Relaxed structures: Hf2Zr3N4

Biaxial strain was applied to Hf2Zr3N4 in the (0001) plane. Positive strain is tensile. Indices refer to the conventional cell of the ordered crystal (P-3m1). The atoms and the rest of the lattice relaxed, so that the only stress is the imposed one.

Hf2Zr3N4 (P-3m1), relaxed in r2SCAN (VASP):
{"group": "P-3m1", "cell": {"a": 3.22, "c": 13.213}, "sites": [["Hf", "2d", "1/3", "2/3", 0.2012], ["N", "2c", 0, 0, 0.2942], ["N", "2d", "1/3", "2/3", 0.8949], ["Zr", "1a", 0, 0, 0], ["Zr", "2d", "1/3", "2/3", 0.5996]]}

Hf2Zr3N4 (P-3m1), relaxed in PBEsol (Quantum ESPRESSO):
{"group": "P-3m1", "cell": {"a": 3.201, "c": 13.104}, "sites": [["Hf", "2d", "1/3", "2/3", 0.2016], ["N", "2c", 0, 0, 0.2969], ["N", "2d", "1/3", "2/3", 0.8961], ["Zr", "1a", 0, 0, 0], ["Zr", "2d", "1/3", "2/3", 0.6007]]}

Hf2Zr3N4 (P-3m1), relaxed in r2SCAN-L (VASP):
{"group": "P-3m1", "cell": {"a": 3.223, "c": 13.234}, "sites": [["Hf", "2d", "1/3", "2/3", 0.2014], ["N", "2c", 0, 0, 0.2944], ["N", "2d", "1/3", "2/3", 0.8945], ["Zr", "1a", 0, 0, 0], ["Zr", "2d", "1/3", "2/3", 0.5991]]}

Hf2Zr3N4 (P-3m1), -1.5% biaxial strain in the (0001) plane, relaxed in r2SCAN (VASP):
{"group": "P-3m1", "cell": {"a": 3.172, "c": 13.356}, "sites": [["Hf", "2d", "1/3", "2/3", 0.2014], ["N", "2c", 0, 0, 0.2946], ["N", "2d", "1/3", "2/3", 0.8941], ["Zr", "1a", 0, 0, 0], ["Zr", "2d", "1/3", "2/3", 0.5992]]}

Hf2Zr3N4 (P-3m1), -1.5% biaxial strain in the (0001) plane, relaxed in PBEsol (Quantum ESPRESSO):
{"group": "P-3m1", "cell": {"a": 3.153, "c": 13.253}, "sites": [["Hf", "2d", "1/3", "2/3", 0.2017], ["N", "2c", 0, 0, 0.2972], ["N", "2d", "1/3", "2/3", 0.8955], ["Zr", "1a", 0, 0, 0], ["Zr", "2d", "1/3", "2/3", 0.6003]]}

Hf2Zr3N4 (P-3m1), -1.5% biaxial strain in the (0001) plane, relaxed in r2SCAN-L (VASP):
{"group": "P-3m1", "cell": {"a": 3.174, "c": 13.379}, "sites": [["Hf", "2d", "1/3", "2/3", 0.2015], ["N", "2c", 0, 0, 0.2949], ["N", "2d", "1/3", "2/3", 0.8938], ["Zr", "1a", 0, 0, 0], ["Zr", "2d", "1/3", "2/3", 0.5988]]}

Hf2Zr3N4 (P-3m1), +1.5% biaxial strain in the (0001) plane, relaxed in r2SCAN (VASP):
{"group": "P-3m1", "cell": {"a": 3.268, "c": 13.072}, "sites": [["Hf", "2d", "1/3", "2/3", 0.2011], ["N", "2c", 0, 0, 0.2939], ["N", "2d", "1/3", "2/3", 0.8958], ["Zr", "1a", 0, 0, 0], ["Zr", "2d", "1/3", "2/3", 0.6001]]}

Hf2Zr3N4 (P-3m1), +1.5% biaxial strain in the (0001) plane, relaxed in PBEsol (Quantum ESPRESSO):
{"group": "P-3m1", "cell": {"a": 3.249, "c": 12.944}, "sites": [["Hf", "2d", "1/3", "2/3", 0.2014], ["N", "2c", 0, 0, 0.2968], ["N", "2d", "1/3", "2/3", 0.897], ["Zr", "1a", 0, 0, 0], ["Zr", "2d", "1/3", "2/3", 0.6014]]}

Hf2Zr3N4 (P-3m1), +1.5% biaxial strain in the (0001) plane, relaxed in r2SCAN-L (VASP):
{"group": "P-3m1", "cell": {"a": 3.271, "c": 13.089}, "sites": [["Hf", "2d", "1/3", "2/3", 0.2012], ["N", "2c", 0, 0, 0.2941], ["N", "2d", "1/3", "2/3", 0.8954], ["Zr", "1a", 0, 0, 0], ["Zr", "2d", "1/3", "2/3", 0.5997]]}

Hf2Zr3N4 (P-3m1), +3% biaxial strain in the (0001) plane, relaxed in r2SCAN (VASP):
{"group": "P-3m1", "cell": {"a": 3.317, "c": 12.921}, "sites": [["Hf", "2d", "1/3", "2/3", 0.201], ["N", "2c", 0, 0, 0.2939], ["N", "2d", "1/3", "2/3", 0.8967], ["Zr", "1a", 0, 0, 0], ["Zr", "2d", "1/3", "2/3", 0.601]]}

Hf2Zr3N4 (P-3m1), +3% biaxial strain in the (0001) plane, relaxed in PBEsol (Quantum ESPRESSO):
{"group": "P-3m1", "cell": {"a": 3.298, "c": 12.756}, "sites": [["Hf", "2d", "1/3", "2/3", 0.2008], ["N", "2c", 0, 0, 0.2972], ["N", "2d", "1/3", "2/3", 0.8982], ["Zr", "1a", 0, 0, 0], ["Zr", "2d", "1/3", "2/3", 0.6032]]}

Hf2Zr3N4 (P-3m1), +3% biaxial strain in the (0001) plane, relaxed in r2SCAN-L (VASP):
{"group": "P-3m1", "cell": {"a": 3.319, "c": 12.937}, "sites": [["Hf", "2d", "1/3", "2/3", 0.201], ["N", "2c", 0, 0, 0.2939], ["N", "2d", "1/3", "2/3", 0.8964], ["Zr", "1a", 0, 0, 0], ["Zr", "2d", "1/3", "2/3", 0.6006]]}

Hf2Zr3N4 (P-3m1), +3% biaxial strain in the (0001) plane, other dimensions held, relaxed in r2SCAN (VASP):
{"group": "P-3m1", "cell": {"a": 3.317, "c": 13.215}, "sites": [["Hf", "2d", "1/3", "2/3", 0.2006], ["N", "2c", 0, 0, 0.2925], ["N", "2d", "1/3", "2/3", 0.8961], ["Zr", "1a", 0, 0, 0], ["Zr", "2d", "1/3", "2/3", 0.6016]]}

Hf2Zr3N4 (P-3m1), +3% biaxial strain in the (0001) plane, other dimensions held, relaxed in PBEsol (Quantum ESPRESSO):
{"group": "P-3m1", "cell": {"a": 3.298, "c": 13.104}, "sites": [["Hf", "2d", "1/3", "2/3", 0.2007], ["N", "2c", 0, 0, 0.2953], ["N", "2d", "1/3", "2/3", 0.8975], ["Zr", "1a", 0, 0, 0], ["Zr", "2d", "1/3", "2/3", 0.6034]]}

Hf2Zr3N4 (P-3m1), +3% biaxial strain in the (0001) plane, other dimensions held, relaxed in r2SCAN-L (VASP):
{"group": "P-3m1", "cell": {"a": 3.319, "c": 13.234}, "sites": [["Hf", "2d", "1/3", "2/3", 0.2007], ["N", "2c", 0, 0, 0.2926], ["N", "2d", "1/3", "2/3", 0.8958], ["Zr", "1a", 0, 0, 0], ["Zr", "2d", "1/3", "2/3", 0.6011]]}
